Relaxed structures: BaSrYTaO6

In BaSrYTaO6, every Ta atom was replaced by V, Nb or Sb. Each began in the structure of BaSrYTaO6, and the atoms and the lattice relaxed within its symmetry.

BaSrYVO6 (I-4), relaxed in PBEsol (Quantum ESPRESSO):
{"group": "I-4", "cell": {"a": 5.711, "c": 8.208}, "sites": [["Ba", "2d", 0, 0.5, 0.75], ["O", "4e", 0, 0, 0.2692], ["O", "8g", 0.1905, 0.7327, 0.489], ["Sr", "2c", 0, 0.5, 0.25], ["V", "2b", 0, 0, 0.5], ["Y", "2a", 0, 0, 0]]}

BaSrYVO6 (I-4), relaxed in r2SCAN (VASP):
{"group": "I-4", "cell": {"a": 5.759, "c": 8.245}, "sites": [["Ba", "2d", 0, 0.5, 0.75], ["O", "4e", 0, 0, 0.2697], ["O", "8g", 0.1955, 0.7376, 0.491], ["Sr", "2c", 0, 0.5, 0.25], ["V", "2b", 0, 0, 0.5], ["Y", "2a", 0, 0, 0]]}

BaSrYNbO6 (I-4), relaxed in HSE06 (VASP):
{"group": "I-4", "cell": {"a": 5.858, "c": 8.438}, "sites": [["Ba", "2d", 0, 0.5, 0.75], ["Nb", "2b", 0, 0, 0.5], ["O", "4e", 0, 0, 0.2641], ["O", "8g", 0.1861, 0.7171, 0.4896], ["Sr", "2c", 0, 0.5, 0.25], ["Y", "2a", 0, 0, 0]]}

BaSrYNbO6 (I-4), relaxed in PBEsol (Quantum ESPRESSO):
{"group": "I-4", "cell": {"a": 5.827, "c": 8.435}, "sites": [["Ba", "2d", 0, 0.5, 0.75], ["Nb", "2b", 0, 0, 0.5], ["O", "4e", 0, 0, 0.2632], ["O", "8g", 0.1822, 0.7118, 0.4874], ["Sr", "2c", 0, 0.5, 0.25], ["Y", "2a", 0, 0, 0]]}

BaSrYNbO6 (I-4), relaxed in r2SCAN (VASP):
{"group": "I-4", "cell": {"a": 5.872, "c": 8.475}, "sites": [["Ba", "2d", 0, 0.5, 0.75], ["Nb", "2b", 0, 0, 0.5], ["O", "4e", 0, 0, 0.2637], ["O", "8g", 0.1853, 0.7155, 0.4888], ["Sr", "2c", 0, 0.5, 0.25], ["Y", "2a", 0, 0, 0]]}

BaSrYSbO6 (I-4), relaxed in HSE06 (VASP):
{"group": "I-4", "cell": {"a": 5.869, "c": 8.404}, "sites": [["Ba", "2d", 0, 0.5, 0.75], ["O", "4e", 0, 0, 0.2634], ["O", "8g", 0.1928, 0.7218, 0.4922], ["Sb", "2b", 0, 0, 0.5], ["Sr", "2c", 0, 0.5, 0.25], ["Y", "2a", 0, 0, 0]]}

BaSrYSbO6 (I-4), relaxed in PBEsol (Quantum ESPRESSO):
{"group": "I-4", "cell": {"a": 5.853, "c": 8.406}, "sites": [["Ba", "2d", 0, 0.5, 0.75], ["O", "4e", 0, 0, 0.2619], ["O", "8g", 0.1898, 0.7162, 0.4904], ["Sb", "2b", 0, 0, 0.5], ["Sr", "2c", 0, 0.5, 0.25], ["Y", "2a", 0, 0, 0]]}

BaSrYSbO6 (I-4), relaxed in r2SCAN (VASP):
{"group": "I-4", "cell": {"a": 5.881, "c": 8.423}, "sites": [["Ba", "2d", 0, 0.5, 0.75], ["O", "4e", 0, 0, 0.2635], ["O", "8g", 0.1936, 0.7226, 0.4919], ["Sb", "2b", 0, 0, 0.5], ["Sr", "2c", 0, 0.5, 0.25], ["Y", "2a", 0, 0, 0]]}

BaSrYVO6 (I-4), held on the lattice of BaSrYTaO6, relaxed in HSE06 (VASP):
{"group": "I-4", "cell": {"a": 5.867, "c": 8.445}, "sites": [["Ba", "2d", 0, 0.5, 0.75], ["O", "4e", 0, 0, 0.271], ["O", "8g", 0.2008, 0.7465, 0.4932], ["Sr", "2c", 0, 0.5, 0.25], ["V", "2b", 0, 0, 0.5], ["Y", "2a", 0, 0, 0]]}

BaSrYVO6 (I-4), held on the lattice of BaSrYTaO6, relaxed in PBEsol (Quantum ESPRESSO):
{"group": "I-4", "cell": {"a": 5.83, "c": 8.426}, "sites": [["Ba", "2d", 0, 0.5, 0.75], ["O", "4e", 0, 0, 0.2698], ["O", "8g", 0.1942, 0.7384, 0.4905], ["Sr", "2c", 0, 0.5, 0.25], ["V", "2b", 0, 0, 0.5], ["Y", "2a", 0, 0, 0]]}

BaSrYVO6 (I-4), held on the lattice of BaSrYTaO6, relaxed in r2SCAN (VASP):
{"group": "I-4", "cell": {"a": 5.878, "c": 8.473}, "sites": [["Ba", "2d", 0, 0.5, 0.75], ["O", "4e", 0, 0, 0.2704], ["O", "8g", 0.1986, 0.7429, 0.4923], ["Sr", "2c", 0, 0.5, 0.25], ["V", "2b", 0, 0, 0.5], ["Y", "2a", 0, 0, 0]]}
